Tetragonal NbTi2O6 from first principles

NbTi2O6 was modelled from NbMo2O6 (P42/mnm) by replacing Mo by Ti.

VASP relaxed the cell in r2SCAN, with PBE PAW potentials (O, Ti_sv, Nb_sv), a 520 eV cutoff, Gaussian smearing of 0.1 eV.

Computing times, on virtual CPUs of a shared AMD EPYC server
Method | k-points | One run
r2SCAN (VASP) | 6×6×4 | not given
r2SCAN (GPAW) | 6×6×4 | 9.4 min on 8 CPUs
HSE06 (VASP) | 4×4×2 | not given
PBEsol+DMFT (w2dynamics) | 8×8×4 | not given
One run is the wall time to compute the 18-atom cell from scratch, at fixed geometry with those k-points, plus any analysis of its bands, orbitals and charges, which differs between methods. DMFT's k-points and times are for primitive cells, which can have fewer atoms, and one run covers its bands and all the iterations of its loop.

The density of states is a broadened average over interpolated bands, and can be 20% or more from the value at the Fermi level itself.

data_NbTi2O6
_symmetry_space_group_name_H-M 'P42/mnm'
_symmetry_Int_Tables_number 136
_cell_length_a 4.682
_cell_length_b 4.682
_cell_length_c 8.98
_cell_angle_alpha 90
_cell_angle_beta 90
_cell_angle_gamma 90
loop_
_atom_site_label
_atom_site_fract_x
_atom_site_fract_y
_atom_site_fract_z
O1 0.3046 0.3046 0
O2 0.3022 0.3022 0.332
Nb1 0 0 0
Ti1 0 0 0.3338

Method | Formation energy (eV/atom) | Volume per atom (Å³) | Density of states within 0.4 eV of E_F (states/eV per atom)
r2SCAN | −3.187 | 10.94 | 0.54

It has no band gap in r2SCAN, and the states at the Fermi level are mainly Ti d and Nb d. The machine-learned potential MACE-MPA-0 has no result, as it relaxes the parent to another structure. Dynamical mean-field theory (PBEsol+DMFT in w2dynamics; U = 3.1 eV and J = 0.48 eV on Nb d; U = 4.6 eV and J = 0.57 eV on Ti d; a static U of 8 eV on O p) describes the paramagnet at 600 K. Such results depend on U and J, and some true Mott insulators stay metals. The paramagnet is a Fermi liquid. It has a mass enhancement of 1.3 and no large unscreened d moment.